Relaxed structures: IrAsO4

In IrAsO4, a fraction x of the As atoms was replaced by P. Every composition used one cell of 12 atoms with 2 of these sites, and the atoms and the lattice relaxed.

IrAsO4 (I41md), spin-polarized, relaxed in r2SCAN (our DFT code):
{"group": "I4_1md", "cell": {"a": 6.388, "c": 6.037}, "sites": [["As", "4a", 0, 0, 0.2378], ["Ir", "4a", 0, 0, 0.7475], ["O", "8b", 0, 0.1873, 0.0081], ["O", "8b", 0, 0.1907, 0.4747]]}

IrAsO4 (I41md), spin-polarized, relaxed in rMS-RPBEl (VASP):
{"group": "I4_1md", "cell": {"a": 6.479, "c": 6.123}, "sites": [["As", "4a", 0, 0, 0.2404], ["Ir", "4a", 0, 0, 0.7459], ["O", "8b", 0, 0.1903, 0.001], ["O", "8b", 0, 0.193, 0.4812]]}

IrAsO4 (I41md), spin-polarized, relaxed in vdW-DF-cx (SIESTA):
{"group": "I4_1md", "cell": {"a": 6.477, "c": 6.262}, "sites": [["As", "4a", 0, 0, 0.2458], ["Ir", "4a", 0, 0, 0.744], ["O", "8b", 0, 0.1923, 0.4924], ["O", "8b", 0, 0.196, 0.9881]]}

Ir2AsPO8 (Imm2), spin-polarized, unstable to distortion according to a learned potential, relaxed in PBEsol (our DFT code) (doubtful):
{"group": "Imm2", "cell": {"a": 6.334, "b": 6.339, "c": 5.937}, "sites": [["As", "2b", 0, 0.5, 0.0081], ["Ir", "2a", 0, 0, 0.2572], ["Ir", "2b", 0, 0.5, 0.5005], ["O", "4c", 0.1788, 0, 0.5425], ["O", "4c", 0.18, 0, 0.98], ["O", "4d", 0, 0.2885, 0.7619], ["O", "4d", 0, 0.3039, 0.2519], ["P", "2a", 0, 0, 0.7601]]}

Ir2AsPO8 (Imm2), spin-polarized, unstable to distortion according to a learned potential, relaxed in rMS-RPBEl (VASP):
{"group": "Imm2", "cell": {"a": 6.384, "b": 6.419, "c": 5.945}, "sites": [["As", "2b", 0, 0.5, 0.0102], ["Ir", "2a", 0, 0, 0.2545], ["Ir", "2b", 0, 0.5, 0.5002], ["O", "4c", 0.1774, 0, 0.5456], ["O", "4c", 0.1787, 0, 0.976], ["O", "4d", 0, 0.2986, 0.7687], ["O", "4d", 0, 0.3077, 0.2454], ["P", "2a", 0, 0, 0.762]]}

IrPO4 (I41md), unstable to distortion according to a learned potential, relaxed in PBEsol (our DFT code):
{"group": "I4_1md", "cell": {"a": 6.254, "c": 5.763}, "sites": [["Ir", "4a", 0, 0, 0.7498], ["O", "8b", 0, 0.1805, 0.4548], ["O", "8b", 0, 0.1807, 0.0269], ["P", "4a", 0, 0, 0.2377]]}

IrPO4 (I41md), unstable to distortion according to a learned potential, relaxed in rMS-RPBEl (VASP):
{"group": "I4_1md", "cell": {"a": 6.337, "c": 5.791}, "sites": [["Ir", "4a", 0, 0, 0.7499], ["O", "8b", 0, 0.1787, 0.4529], ["O", "8b", 0, 0.1797, 0.0286], ["P", "4a", 0, 0, 0.2379]]}
